Relaxed structures: SnPtSe4

In SnPtSe4, one Sn atom in 4 was replaced by Ga, Sb or W. All runs used one cell of 24 atoms, in which the atoms and the lattice relaxed.

SnPtSe4 (P-3m1), relaxed in r2SCAN+rVV10 (VASP):
{"group": "P-3m1", "cell": {"a": 3.773, "c": 11.633}, "sites": [["Pt", "1a", 0, 0, 0], ["Se", "2d", "1/3", "2/3", 0.11], ["Se", "2d", "1/3", "2/3", 0.6375], ["Sn", "1b", 0, 0, 0.5]]}

SnPtSe4 (P-3m1), relaxed in optB88-vdW (CP2K):
{"group": "P-3m1", "cell": {"a": 3.866, "c": 11.395}, "sites": [["Pt", "1a", 0, 0, 0], ["Se", "2d", "1/3", "2/3", 0.1129], ["Se", "2d", "1/3", "2/3", 0.6434], ["Sn", "1b", 0, 0, 0.5]]}

Ga substituting for Sn in SnPtSe4 (P-3m1), 1 in 4, relaxed in r2SCAN+rVV10 (VASP):
{"group": "P-3m1", "cell": {"a": 7.555, "c": 11.009}, "sites": [["Ga", "1b", 0, 0, 0.5], ["Pt", "1a", 0, 0, 0], ["Pt", "3e", 0, 0.5, 0], ["Se", "2d", "1/3", "2/3", 0.1162], ["Se", "2d", "1/3", "2/3", 0.6452], ["Se", "6i", 0.162, 0.324, 0.3607], ["Se", "6i", 0.1666, 0.3332, 0.8847], ["Sn", "3f", 0, 0.5, 0.5]]}

Ga substituting for Sn in SnPtSe4 (P-3m1), 1 in 4, relaxed in rev-vdW-DF2 (VASP):
{"group": "P-3m1", "cell": {"a": 7.636, "c": 10.695}, "sites": [["Ga", "1b", 0, 0, 0.5], ["Pt", "1a", 0, 0, 0], ["Pt", "3e", 0, 0.5, 0], ["Se", "2d", "1/3", "2/3", 0.1195], ["Se", "2d", "1/3", "2/3", 0.6517], ["Se", "6i", 0.1614, 0.3228, 0.3545], ["Se", "6i", 0.1666, 0.3332, 0.8815], ["Sn", "3f", 0, 0.5, 0.5]]}

Ga substituting for Sn in SnPtSe4 (P-3m1), 1 in 4, relaxed in optB88-vdW (CP2K):
{"group": "P-3m1", "cell": {"a": 7.712, "c": 11.041}, "sites": [["Ga", "1b", 0, 0, 0.5], ["Pt", "1a", 0, 0, 0], ["Pt", "3e", 0, 0.5, 0], ["Se", "2d", "1/3", "2/3", 0.1177], ["Se", "2d", "1/3", "2/3", 0.6481], ["Se", "6i", 0.1616, 0.3231, 0.3577], ["Se", "6i", 0.1666, 0.3333, 0.8835], ["Sn", "3f", 0, 0.5, 0.5]]}

Sb substituting for Sn in SnPtSe4 (P-3m1), 1 in 4, relaxed in r2SCAN+rVV10 (VASP):
{"group": "P-3m1", "cell": {"a": 7.558, "c": 11.631}, "sites": [["Pt", "1a", 0, 0, 0], ["Pt", "3e", 0, 0.5, 0], ["Sb", "1b", 0, 0, 0.5], ["Se", "2d", "1/3", "2/3", 0.1097], ["Se", "2d", "1/3", "2/3", 0.637], ["Se", "6i", 0.1667, 0.3334, 0.8903], ["Se", "6i", 0.1701, 0.3401, 0.3603], ["Sn", "3f", 0, 0.5, 0.5]]}

Sb substituting for Sn in SnPtSe4 (P-3m1), 1 in 4, relaxed in rev-vdW-DF2 (VASP):
{"group": "P-3m1", "cell": {"a": 7.672, "c": 10.957}, "sites": [["Pt", "1a", 0, 0, 0], ["Pt", "3e", 0, 0.5, 0], ["Sb", "1b", 0, 0, 0.5], ["Se", "2d", "1/3", "2/3", 0.1156], ["Se", "2d", "1/3", "2/3", 0.6473], ["Se", "6i", 0.1668, 0.3336, 0.8848], ["Se", "6i", 0.1704, 0.3408, 0.3494], ["Sn", "3f", 0, 0.5, 0.5]]}

Sb substituting for Sn in SnPtSe4 (P-3m1), 1 in 4, relaxed in optB88-vdW (CP2K):
{"group": "P-3m1", "cell": {"a": 7.751, "c": 11.331}, "sites": [["Pt", "1a", 0, 0, 0], ["Pt", "3e", 0, 0.5, 0], ["Sb", "1b", 0, 0, 0.5], ["Se", "2d", "1/3", "2/3", 0.1132], ["Se", "2d", "1/3", "2/3", 0.6438], ["Se", "6i", 0.1667, 0.3335, 0.8868], ["Se", "6i", 0.1706, 0.3412, 0.3532], ["Sn", "3f", 0, 0.5, 0.5]]}

W substituting for Sn in SnPtSe4 (P-3m1), 1 in 4, relaxed in r2SCAN+rVV10 (VASP):
{"group": "P-3m1", "cell": {"a": 7.576, "c": 11.139}, "sites": [["Pt", "1a", 0, 0, 0], ["Pt", "3e", 0, 0.5, 0], ["Se", "2d", "1/3", "2/3", 0.1139], ["Se", "2d", "1/3", "2/3", 0.6465], ["Se", "6i", 0.1556, 0.3112, 0.3645], ["Se", "6i", 0.1665, 0.333, 0.8862], ["Sn", "3f", 0, 0.5, 0.5], ["W", "1b", 0, 0, 0.5]]}

W substituting for Sn in SnPtSe4 (P-3m1), 1 in 4, relaxed in rev-vdW-DF2 (VASP):
{"group": "P-3m1", "cell": {"a": 7.673, "c": 10.669}, "sites": [["Pt", "1a", 0, 0, 0], ["Pt", "3e", 0, 0.5, 0], ["Se", "2d", "1/3", "2/3", 0.1181], ["Se", "2d", "1/3", "2/3", 0.6573], ["Se", "6i", 0.1535, 0.307, 0.3579], ["Se", "6i", 0.1666, 0.3332, 0.8818], ["Sn", "3f", 0, 0.5, 0.5], ["W", "1b", 0, 0, 0.5]]}

W substituting for Sn in SnPtSe4 (P-3m1), 1 in 4, relaxed in optB88-vdW (CP2K):
{"group": "P-3m1", "cell": {"a": 7.74, "c": 11.083}, "sites": [["Pt", "1a", 0, 0, 0], ["Pt", "3e", 0, 0.5, 0], ["Se", "2d", "1/3", "2/3", 0.1159], ["Se", "2d", "1/3", "2/3", 0.6528], ["Se", "6i", 0.1529, 0.3057, 0.3615], ["Se", "6i", 0.1666, 0.3333, 0.8842], ["Sn", "3f", 0, 0.5, 0.5], ["W", "1b", 0, 0, 0.5]]}
